Computed properties of FeNi2Sb (Fm-3m)

This crystal was derived from MnNi2Sb (Fm-3m) by replacing Mn by Fe.

How was it computed?
VASP relaxed the cell in PBEsol, with PBE PAW potentials (Fe, Ni, Sb), a 500 eV cutoff, Gaussian smearing of 0.1 eV. That geometry also served for all-electron LDA (VWN) (FLEUR). A copy was also relaxed with the machine-learned potential PET-OMat-S and r2SCAN (VASP).

Computing times, on virtual CPUs of a shared Intel Xeon server
Method | k-points | One run
PBEsol (VASP) | 11×11×11 | not given
LDA (VWN) (FLEUR) | 11×11×11 | 4.2 min on 1 CPU
r2SCAN (VASP) | 11×11×11 | not given
PET-OMat-S | n/a | under 1 s on 1 CPU
One run is the wall time to compute the 4-atom cell from scratch, at fixed geometry with those k-points, plus any analysis of its bands, orbitals and charges, which differs between methods.

A machine-learned potential finds that this structure, once disturbed, distorts and gains at least 24 meV per atom. The density of states is a broadened average over interpolated bands, and can be 20% or more from the value at the Fermi level itself. Bulk FeNi2Sb was computed with parallel spins. At its relaxed geometry under PBEsol, the lower of two antiparallel starts ends about 20 meV per magnetic atom lower, so the moment, gap and stability given are not the ground state's.

Where are the atoms?
Cubic, Fm-3m (No. 225), with a = 5.922 Å
Fe 4a (0, 0, 0)
Ni 8c (1/4, 1/4, 1/4)
Sb 4b (0, 0, 1/2)

What does the calculation predict?
Property | Method and value
Formation energy (eV/atom) | PBEsol gives −0.010, PET-OMat-S gives 0.032
Spin moment per atom (μB) | PBEsol gives 0.79, r2SCAN gives 0.90, LDA (VWN) gives 0.76
Volume per atom (Å³) | PBEsol gives 12.98, PET-OMat-S gives 13.51, r2SCAN gives 13.33
Bulk modulus (GPa) | r2SCAN gives 164
Density of states at E_F (states/eV per atom) | PBEsol gives 1.16, r2SCAN gives 0.62, LDA (VWN) gives 1.26
Shear modulus (GPa) | r2SCAN gives 40
Debye temperature from elasticity (K) | r2SCAN gives 296

It has no band gap in PBEsol, and the states at the Fermi level are mainly Fe d and Ni d. Local-orbital LDA in the program CP2K has no result, as it didn't converge within the allowed steps.

What is known of its stability?
At 0 K, PBEsol finds almost no stiffness against one strain.